Relaxed structures: SrRh2B2

In SrRh2B2, one B atom in 12 was replaced by C or O. All runs used one cell of 30 atoms, in which the atoms and the lattice relaxed.

SrRh2B2 (Fddd), relaxed in HSE06:
{"group": "Fddd", "origin": 2, "cell": {"a": 5.971, "b": 9.369, "c": 10.659}, "sites": [["B", "16f", 0.125, 0.2955, 0.125], ["Rh", "16g", 0.125, 0.125, 0.2553], ["Sr", "8b", 0.125, 0.125, 0.625]]}

C substituting for B in SrRh2B2 (Fddd), 1 in 12, relaxed in r2SCAN:
30
Lattice="-0.0009 4.692 -5.299 0.0009 4.692 5.299 9.049 4.692 0.0016" pbc="T T T"
Rh 0.047 4.702 -3.874
B 7.533 8.651 -2.657
C 1.508 5.415 -2.649
Sr 4.534 7.046 -2.642
Rh 2.968 4.702 -1.425
Rh 6.031 9.394 -1.389
Rh 1.491 7.004 -1.289
Rh 7.546 7.041 -1.26
B 0 1.62 0.004
B 3 3.076 -0.007
Sr 6.033 4.697 0.001
B 3.016 6.312 -0.004
B 0.016 7.768 0.008
B 6.033 7.777 0.001
Sr 3.018 9.377 0.01
Sr 9.047 9.377 -0.008
B 6.033 11.01 0.001
Rh 1.526 2.312 1.29
Rh 4.519 7.041 1.262
Rh 7.551 11.739 1.265
Rh 3.009 4.686 1.367
Rh 6.035 9.394 1.391
B 1.509 3.969 2.65
B 4.516 5.424 2.648
Sr 1.509 7.023 2.65
Sr 7.532 7.046 2.644
B 4.533 8.651 2.659
B 7.55 10.116 2.653
Rh 0.008 4.686 3.933
Rh 4.515 7.047 4.036

C substituting for B in SrRh2B2 (Fddd), 1 in 12, relaxed in PBEsol:
30
Lattice="0.0007 4.6561 -5.2723 -0.0007 4.6561 5.2723 8.9938 4.6561 -0.0012" pbc="T T T"
Rh 0.05 4.666 -3.855
C 1.499 5.369 -2.636
Sr 4.508 6.994 -2.632
B 7.486 8.595 -2.646
Rh 2.949 4.666 -1.418
Rh 5.994 9.323 -1.379
Rh 1.482 6.949 -1.289
Rh 7.5 6.987 -1.261
B -0.001 1.615 0.007
B 2.978 3.043 -0.012
Sr 5.996 4.663 -0.001
B 2.999 6.272 -0.007
B 0.02 7.699 0.011
B 5.996 7.708 -0.001
Sr 3.001 9.303 0.008
Sr 8.991 9.303 -0.009
B 5.996 10.937 -0.001
Rh 1.516 2.293 1.288
Rh 4.492 6.987 1.259
Rh 7.506 11.649 1.261
Rh 2.99 4.65 1.352
Rh 5.998 9.323 1.377
B 1.499 3.947 2.636
B 4.485 5.373 2.634
Sr 1.499 6.964 2.636
Sr 7.483 6.994 2.63
B 4.506 8.595 2.644
B 7.506 10.03 2.637
Rh 0.008 4.65 3.92
Rh 4.485 6.993 4.01

C substituting for B in SrRh2B2 (Fddd), 1 in 12, relaxed in r2SCAN+D3(BJ)-ATM:
30
Lattice="-0.0012 4.6815 -5.2847 0.0012 4.6815 5.2847 9.0263 4.6815 0.0021" pbc="T T T"
Rh 0.045 4.691 -3.862
B 7.51 8.634 -2.652
C 1.504 5.398 -2.642
Sr 4.522 7.032 -2.637
Rh 2.962 4.691 -1.422
Rh 6.014 9.374 -1.385
Rh 1.488 6.989 -1.285
Rh 7.527 7.025 -1.257
B 2.99 3.066 -0.008
Sr 6.018 4.689 0.001
B 3.012 6.3 -0.006
B 9.023 6.3 0.009
B 0.019 7.748 0.009
B 6.018 7.757 0.001
Sr 3.011 9.355 0.013
Sr 9.024 9.355 -0.01
B 6.018 10.989 0.001
Rh 1.521 2.307 1.286
Rh 4.509 7.025 1.26
Rh 7.533 11.712 1.26
Rh 3.001 4.676 1.363
Rh 6.021 9.374 1.388
B 1.505 3.963 2.643
B 4.502 5.409 2.643
Sr 1.505 7.005 2.643
Sr 7.513 7.032 2.639
B 7.534 10.091 2.645
B 4.525 8.634 2.655
Rh 0.009 4.676 3.923
Rh 4.503 7.031 4.027

C substituting for B in SrRh2B2 (Fddd), 1 in 12, relaxed in HSE06:
30
Lattice="0.0001 4.6777 -5.3104 -0.0001 4.6777 5.3104 8.954 4.6777 -0.0002" pbc="T T T"
Rh 0.053 4.691 -3.884
C 1.492 5.416 -2.655
B 7.453 8.612 -2.664
Sr 4.486 7.024 -2.648
Rh 2.932 4.691 -1.426
Rh 5.968 9.366 -1.389
Rh 1.474 6.981 -1.299
Rh 7.468 7.018 -1.268
B 0.002 1.605 0.005
B 2.968 3.077 -0.008
Sr 5.969 4.682 0
B 2.983 6.283 -0.005
B 0.016 7.754 0.008
B 5.969 7.764 0
Sr 2.989 9.347 0.007
Sr 8.95 9.347 -0.007
B 5.969 10.965 0
Rh 1.51 2.304 1.299
Rh 4.471 7.018 1.268
Rh 7.473 11.704 1.272
Rh 2.976 4.671 1.362
Rh 5.971 9.366 1.388
Sr 7.453 7.024 2.647
B 1.492 3.949 2.655
B 4.467 5.417 2.652
Sr 1.492 6.999 2.655
B 4.486 8.612 2.664
B 7.471 10.095 2.658
Rh 0.009 4.671 3.949
Rh 4.465 7.026 4.038

O substituting for B in SrRh2B2 (Fddd), 1 in 12, relaxed in r2SCAN:
30
Lattice="-0.0743 4.7355 -5.2296 0.0743 4.7355 5.2296 9.1969 4.7355 0.1283" pbc="T T T"
Rh 9.085 9.458 -3.761
O 1.496 4.562 -2.593
B 7.527 8.742 -2.608
Sr 4.576 7.178 -2.506
Rh 3.103 4.723 -1.297
Rh 6.107 9.506 -1.294
Rh 7.629 7.144 -1.166
Rh 1.583 7.258 -1.144
Sr 0.104 4.764 -0.3
B 3.164 6.387 0.017
B 0.01 7.867 -0.015
B 3.056 3.132 0.058
Sr 6.131 4.784 0.086
B 6.131 7.892 0.086
B 6.131 11.136 0.086
B 9.099 6.387 0.154
Sr 2.961 9.5 0.342
Rh 1.483 2.522 1.187
Rh 4.634 7.144 1.337
Rh 7.665 11.822 1.3
Rh 3.128 4.778 1.437
Rh 6.155 9.506 1.465
B 1.57 4.032 2.636
Sr 1.57 6.995 2.636
B 4.624 5.498 2.724
Sr 7.686 7.178 2.677
B 7.712 10.234 2.676
B 4.736 8.742 2.78
Rh 9.209 9.513 3.964
Rh 4.671 7.086 4.101

O substituting for B in SrRh2B2 (Fddd), 1 in 12, relaxed in PBEsol:
30
Lattice="-0.0674 4.6948 -5.204 0.0674 4.6948 5.204 9.131 4.6948 0.1165" pbc="T T T"
Rh 9.04 9.387 -3.744
O 1.488 4.526 -2.583
B 7.477 8.678 -2.605
Sr 4.547 7.116 -2.507
Rh 3.067 4.692 -1.305
Rh 6.063 9.425 -1.291
Rh 7.576 7.082 -1.175
Rh 1.576 7.177 -1.155
Sr 0.095 4.718 -0.279
B 3.024 3.098 0.048
B 3.141 6.345 0.008
B 0.02 7.793 -0.01
Sr 6.087 4.744 0.078
B 9.034 6.345 0.147
B 6.087 7.811 0.078
B 6.087 11.052 0.078
Sr 2.949 9.413 0.318
Rh 1.468 2.483 1.194
Rh 4.598 7.082 1.33
Rh 7.617 11.724 1.289
Rh 3.098 4.734 1.413
Rh 6.111 9.425 1.446
B 1.556 4.003 2.621
Sr 1.556 6.93 2.621
B 4.585 5.441 2.701
Sr 7.628 7.116 2.662
B 7.657 10.136 2.658
B 4.698 8.678 2.76
Rh 9.144 9.429 3.946
Rh 4.626 7.03 4.07

O substituting for B in SrRh2B2 (Fddd), 1 in 12, relaxed in r2SCAN+D3(BJ)-ATM:
30
Lattice="-0.0739 4.7224 -5.2157 0.0739 4.7224 5.2157 9.1704 4.7224 0.1277" pbc="T T T"
Rh 9.061 9.436 -3.75
O 1.491 4.555 -2.587
B 7.505 8.721 -2.603
Sr 4.563 7.157 -2.502
Rh 3.093 4.713 -1.295
Rh 6.089 9.479 -1.291
Rh 7.608 7.124 -1.164
Rh 1.58 7.232 -1.144
Sr 0.102 4.75 -0.292
B 3.155 6.373 0.016
B 0.012 7.842 -0.015
B 3.044 3.12 0.057
Sr 6.114 4.771 0.085
B 6.114 7.866 0.085
B 6.114 11.108 0.085
B 9.072 6.373 0.154
Sr 2.955 9.472 0.335
Rh 1.477 2.509 1.187
Rh 4.62 7.124 1.334
Rh 7.645 11.79 1.295
Rh 3.118 4.764 1.433
Rh 6.138 9.479 1.461
B 1.565 4.023 2.629
Sr 1.565 6.977 2.629
B 4.61 5.479 2.718
Sr 7.664 7.157 2.673
B 7.691 10.202 2.668
B 4.722 8.721 2.773
Rh 9.183 9.486 3.953
Rh 4.656 7.067 4.091

O substituting for B in SrRh2B2 (Fddd), 1 in 12, relaxed in HSE06:
30
Lattice="-0.0831 4.7206 -5.2443 0.0831 4.7206 5.2443 9.093 4.7206 0.1456" pbc="T T T"
Rh 8.984 9.441 -3.764
O 1.474 4.533 -2.598
B 7.439 8.694 -2.61
Sr 4.519 7.161 -2.499
Rh 3.057 4.721 -1.286
Rh 6.042 9.481 -1.283
Rh 7.534 7.119 -1.162
Rh 1.564 7.233 -1.138
Sr 0.1 4.746 -0.314
B 3.145 6.358 0.033
B 0.007 7.863 -0.02
B 3.024 3.142 0.068
Sr 6.062 4.761 0.097
B 6.062 7.889 0.097
B 6.062 11.095 0.097
B 8.979 6.358 0.161
Sr 2.931 9.467 0.363
Rh 1.467 2.512 1.187
Rh 7.582 11.784 1.322
Rh 3.101 4.763 1.443
Rh 4.59 7.119 1.356
Rh 6.082 9.481 1.477
B 1.557 4.001 2.646
Sr 1.557 6.969 2.646
B 4.581 5.488 2.744
Sr 7.605 7.161 2.693
B 7.626 10.209 2.694
B 4.685 8.694 2.804
Rh 9.106 9.484 3.996
Rh 4.625 7.064 4.117
